Computed properties of CoSnSi (F-43m)

CoSnSi was derived from CoAlSi (F-43m) by replacing Al by Sn.

Our DFT code relaxed the cell in r2SCAN, with our DFT code's soft PAW datasets, plane waves to 500 eV, Gaussian smearing of 0.1 eV. A copy was also relaxed with PBEsol (our DFT code).

Computing times, on virtual CPUs of a shared AMD EPYC server
Method | k-points | One run
r2SCAN (our DFT code) | 13×13×13 | 27 s on 1 CPU
PBEsol (our DFT code) | 13×13×13 | 14 s on 1 CPU
r2SCAN+rVV10 (our DFT code) | 13×13×13 | 16 s on 1 CPU
HSE06 (our DFT code) | 11×11×11 | 31 s on 6 CPUs
RPA@r2SCAN (VASP) | n/a | not given
PBEsol+DMFT (w2dynamics) | 18×18×18 | not given
One run is the wall time to compute the 3-atom cell from scratch, at fixed geometry with those k-points, plus any analysis of its bands, orbitals and charges, which differs between methods. The RPA's time for a cell covers about twenty starts of its program, on the primitive cell and several k-meshes, which count as one run. DMFT's k-points and times are for primitive cells, which can have fewer atoms, and one run covers its bands and all the iterations of its loop.

The properties listed below are for a state with no moment on Co. The plasma energy is the unscreened one, from the bands' slopes on the Fermi surface, which was sampled on a fine grid of its own, and not on the k-mesh. It is not the plasmon's energy, which is shifted by transitions between bands. Among metals that have been measured, Drude fits to optical data mostly come within 10% of such values for simple and noble metals. They are up to about 40% lower for transition metals and their compounds, and lower still for strongly correlated ones. The resistivity is only the part that phonons cause in a perfect, ordered crystal, by the Boltzmann equation with harmonic phonons and no thermal expansion. ABINIT's is scaled to our DFT code's PBEsol plasma energy. In tests, half of 74 compounds measured 1.1 to 2 times r2SCAN's value, or 1.2 to 2.1 times PBEsol's, in part from their defects. A quarter measured more, carbides often several times as much, and a few about a third less than was computed.

The crystal is cubic, F-43m (No. 216), with a = 5.757 Å. Its sites are Sn 4c (1/4, 1/4, 1/4); Si 4d (1/4, 1/4, 3/4); Co 4a (0, 0, 0).

Property | Method and value
Formation energy (eV/atom) | r2SCAN gives 0.005, PBEsol gives −0.178
Volume per atom (Å³) | r2SCAN gives 15.90, PBEsol gives 15.81
Resistivity from phonons at 300 K (mean over directions), in μΩ cm | r2SCAN gives 13.8, PBEsol gives 17.7
Drude plasma energy (mean over directions), in eV | r2SCAN gives 5.81, PBEsol gives 5.76

It has no band gap in r2SCAN, and the states at the Fermi level are mainly Co d and Si p. It has none in HSE06 either. Dynamical mean-field theory (PBEsol+DMFT in w2dynamics; U = 7.3 eV and J = 0.88 eV on Co d) describes the paramagnet at 600 K. Such results depend on U and J. The paramagnet is a Fermi liquid. It has a mass enhancement of 1.2 and no large unscreened d moment.

At 0 K, r2SCAN finds no imaginary vibration in a supercell of 192 atoms. The RPA's numerical error is about 5 meV per atom in a crystal with a clear gap and 15 in one without, or at times three times that, so it doesn't resolve smaller differences. Its formation energies count from magnetic elements whose own energies can be 0.1 to 0.2 eV per atom off. In RPA@r2SCAN (VASP), at the r2SCAN geometry, this crystal's formation energy from the elements is −0.022 eV/atom.